Relaxed structures: HfZr2N3

Films of HfZr2N3 with (001) faces were cut to different thicknesses. Each has the bulk's composition, and bare surfaces. The in-plane lattice was held at the bulk's, and all atoms relaxed.

HfZr2N3 (I4/mmm), relaxed in PBEsol (Quantum ESPRESSO):
{"group": "I4/mmm", "cell": {"a": 3.207, "c": 13.607}, "sites": [["Hf", "2b", 0, 0, 0.5], ["N", "2a", 0, 0, 0], ["N", "4e", 0, 0, 0.3376], ["Zr", "4e", 0, 0, 0.1695]]}

The (001) surface of HfZr2N3 (I4/mmm), 6.8 Å film, relaxed in PBEsol (Quantum ESPRESSO):
6
Lattice="3.2072 0 0 0 3.2072 0 0 0 17.6047" pbc="T T F"
N 0 0 6.474
Zr 1.604 1.604 6.662
Hf 0 0 8.802
N 1.604 1.604 8.802
Zr 1.604 1.604 10.943
N 0 0 11.131

The (001) surface of HfZr2N3 (I4/mmm), 13.6 Å film, relaxed in PBEsol (Quantum ESPRESSO):
12
Lattice="3.2072 0 0 0 3.2072 0 0 0 24.4157" pbc="T T F"
N 0 0 6.513
Zr 1.604 1.604 6.671
Hf 0 0 8.847
N 1.604 1.604 8.8
N 0 0 11.091
Zr 1.604 1.604 11.059
N 1.604 1.604 13.324
Zr 0 0 13.357
N 0 0 15.616
Hf 1.604 1.604 15.568
Zr 0 0 17.745
N 1.604 1.604 17.903

The (001) surface of HfZr2N3 (I4/mmm), 20.4 Å film, relaxed in PBEsol (Quantum ESPRESSO):
18
Lattice="3.2072 0 0 0 3.2072 0 0 0 31.2267" pbc="T T F"
N 0 0 6.511
Zr 1.604 1.604 6.656
Hf 0 0 8.825
N 1.604 1.604 8.813
N 0 0 11.058
Zr 1.604 1.604 11.094
Zr 0 0 13.337
N 1.604 1.604 13.374
N 0 0 15.613
Hf 1.604 1.604 15.613
Zr 0 0 17.89
N 1.604 1.604 17.853
Zr 1.604 1.604 20.133
N 0 0 20.168
Hf 0 0 22.402
N 1.604 1.604 22.413
Zr 1.604 1.604 24.571
N 0 0 24.716
